Relaxed structures: Mg3Zr4

In Mg3Zr4, one Mg atom in 12 was replaced by Al or Sn. All runs used one cell of 28 atoms, in which the atoms and the lattice relaxed.

Mg3Zr4 (P63/m), relaxed in HSE06:
{"group": "P6_3/m", "cell": {"a": 8.571, "c": 4.99}, "sites": [["Mg", "6h", 0.0481, 0.2386, 0.25], ["Zr", "2c", "1/3", "2/3", 0.25], ["Zr", "6h", 0.1001, 0.4737, 0.75]]}

Al substituting for Mg in Mg3Zr4 (P63/m), 1 in 12, relaxed in r2SCAN:
28
Lattice="8.4929 -0.0253 0 -4.2684 7.4273 0 0 0 9.9837" pbc="T T T"
Zr 4.936 0.77 1.248
Al -0.643 1.831 1.248
Zr 2.33 2.795 1.248
Zr 5.411 3.891 1.248
Zr -0.019 4.939 1.248
Mg 3.031 6.046 1.248
Mg -2.467 7.104 1.248
Mg 6.705 0.339 3.717
Mg 1.174 1.372 3.72
Zr 4.192 2.441 3.734
Zr -1.166 3.469 3.714
Zr -0.644 6.667 3.728
Zr 1.815 4.635 3.751
Mg 4.858 5.61 3.752
Zr 4.897 0.727 6.24
Mg -0.599 1.766 6.24
Zr 2.419 2.779 6.24
Zr 5.409 3.864 6.24
Zr -0.025 4.951 6.24
Mg 3.034 6.019 6.24
Mg -2.441 7.081 6.24
Zr 4.192 2.441 8.746
Zr 1.815 4.635 8.729
Mg 4.858 5.61 8.728
Mg 6.705 0.339 8.762
Mg 1.174 1.372 8.759
Zr -1.166 3.469 8.766
Zr -0.644 6.667 8.751

Al substituting for Mg in Mg3Zr4 (P63/m), 1 in 12, relaxed in PBEsol:
28
Lattice="8.3955 -0.0229 0 -4.2176 7.3338 0 0 0 9.9163" pbc="T T T"
Zr 4.864 0.763 1.24
Al -0.638 1.822 1.24
Zr 2.316 2.776 1.24
Zr 5.364 3.827 1.24
Zr -0.021 4.878 1.24
Mg 2.991 5.964 1.24
Mg -2.429 7.014 1.24
Mg 6.619 0.339 3.693
Mg 1.168 1.362 3.695
Zr 4.143 2.41 3.71
Zr -1.159 3.44 3.691
Zr 1.785 4.563 3.725
Mg 4.804 5.532 3.726
Zr -0.618 6.584 3.706
Zr 4.828 0.722 6.198
Mg -0.591 1.751 6.198
Zr 2.402 2.759 6.198
Zr 5.356 3.803 6.198
Zr -0.022 4.89 6.198
Mg 2.991 5.936 6.198
Mg -2.404 6.988 6.198
Mg 6.619 0.339 8.702
Mg 1.168 1.362 8.701
Zr 4.143 2.41 8.686
Zr -1.159 3.44 8.704
Zr 1.785 4.563 8.67
Mg 4.804 5.532 8.67
Zr -0.618 6.584 8.69

Al substituting for Mg in Mg3Zr4 (P63/m), 1 in 12, relaxed in HSE06:
28
Lattice="8.5003 -0.0199 0 -4.2674 7.4347 0 0 0 9.9575" pbc="T T T"
Zr 4.945 0.766 1.245
Al -0.652 1.847 1.245
Zr 2.337 2.787 1.245
Zr 5.414 3.903 1.245
Zr -0.016 4.941 1.245
Mg 3.03 6.041 1.245
Mg -2.454 7.106 1.245
Mg 6.703 0.347 3.708
Mg 1.185 1.384 3.712
Zr 4.2 2.448 3.723
Zr -1.156 3.475 3.71
Zr 1.825 4.653 3.742
Mg 4.872 5.61 3.742
Zr -0.646 6.677 3.716
Zr 4.905 0.732 6.223
Mg -0.606 1.779 6.223
Zr 2.416 2.773 6.223
Zr 5.399 3.874 6.223
Zr -0.026 4.964 6.223
Mg 3.031 6.02 6.223
Mg -2.427 7.086 6.223
Mg 6.703 0.347 8.739
Mg 1.185 1.384 8.735
Zr 4.2 2.448 8.724
Zr -1.156 3.475 8.737
Zr 1.825 4.653 8.705
Mg 4.872 5.61 8.705
Zr -0.646 6.677 8.731

Sn substituting for Mg in Mg3Zr4 (P63/m), 1 in 12, relaxed in r2SCAN:
28
Lattice="8.5023 -0.0264 0 -4.274 7.445 0 0 0 10.0363" pbc="T T T"
Zr 4.928 0.765 1.255
Sn -0.624 1.772 1.255
Zr 2.327 2.806 1.255
Zr 5.411 3.907 1.255
Zr -0.023 4.969 1.255
Mg 3.024 6.017 1.255
Mg -2.44 7.098 1.255
Mg 6.689 0.322 3.777
Mg 1.2 1.371 3.781
Zr 4.185 2.45 3.752
Zr -1.166 3.496 3.765
Zr 1.824 4.649 3.777
Mg 4.868 5.623 3.772
Zr -0.639 6.69 3.752
Zr 4.888 0.747 6.273
Mg -0.608 1.783 6.273
Zr 2.411 2.802 6.273
Zr 5.403 3.883 6.273
Zr -0.023 4.985 6.273
Mg 3.039 6.033 6.273
Mg -2.442 7.093 6.273
Mg 6.689 0.322 8.769
Mg 1.2 1.371 8.765
Zr 4.185 2.45 8.793
Zr -1.166 3.496 8.781
Zr 1.824 4.649 8.768
Mg 4.868 5.623 8.774
Zr -0.639 6.69 8.794

Sn substituting for Mg in Mg3Zr4 (P63/m), 1 in 12, relaxed in PBEsol:
28
Lattice="8.4017 -0.0245 0 -4.2221 7.35 0 0 0 9.9657" pbc="T T T"
Zr 4.856 0.764 1.246
Sn -0.618 1.761 1.246
Zr 2.307 2.79 1.246
Zr 5.361 3.843 1.246
Zr -0.026 4.907 1.246
Mg 2.983 5.939 1.246
Mg -2.405 7.009 1.246
Zr 4.135 2.418 3.727
Zr -1.16 3.464 3.737
Mg 4.811 5.544 3.744
Zr -0.613 6.603 3.727
Mg 6.604 0.323 3.75
Mg 1.192 1.36 3.754
Zr 1.791 4.574 3.751
Zr 4.817 0.739 6.229
Mg -0.598 1.767 6.229
Zr 2.397 2.783 6.229
Zr 5.354 3.819 6.229
Zr -0.021 4.918 6.229
Mg 2.995 5.949 6.229
Mg -2.404 6.999 6.229
Mg 6.604 0.323 8.707
Mg 1.192 1.36 8.703
Zr 4.135 2.418 8.73
Zr -1.16 3.464 8.72
Zr 1.791 4.574 8.706
Mg 4.811 5.544 8.713
Zr -0.613 6.603 8.73

Sn substituting for Mg in Mg3Zr4 (P63/m), 1 in 12, relaxed in HSE06:
28
Lattice="8.5078 -0.0234 0 -4.2741 7.4523 0 0 0 10.0052" pbc="T T T"
Zr 4.94 0.759 1.251
Sn -0.633 1.787 1.251
Zr 2.328 2.796 1.251
Zr 5.412 3.918 1.251
Zr -0.022 4.969 1.251
Mg 3.02 6.009 1.251
Mg -2.425 7.1 1.251
Zr 4.191 2.459 3.737
Zr -0.645 6.698 3.739
Mg 6.681 0.327 3.768
Mg 1.212 1.384 3.772
Zr -1.156 3.5 3.757
Zr 1.83 4.668 3.768
Mg 4.879 5.621 3.759
Zr 4.896 0.752 6.253
Mg -0.613 1.799 6.253
Zr 2.413 2.791 6.253
Zr 5.393 3.892 6.253
Zr -0.026 4.997 6.253
Mg 3.034 6.027 6.253
Mg -2.426 7.096 6.253
Mg 6.681 0.327 8.739
Mg 1.212 1.384 8.735
Zr -1.156 3.5 8.749
Zr 1.83 4.668 8.739
Mg 4.879 5.621 8.747
Zr 4.191 2.459 8.769
Zr -0.645 6.698 8.768
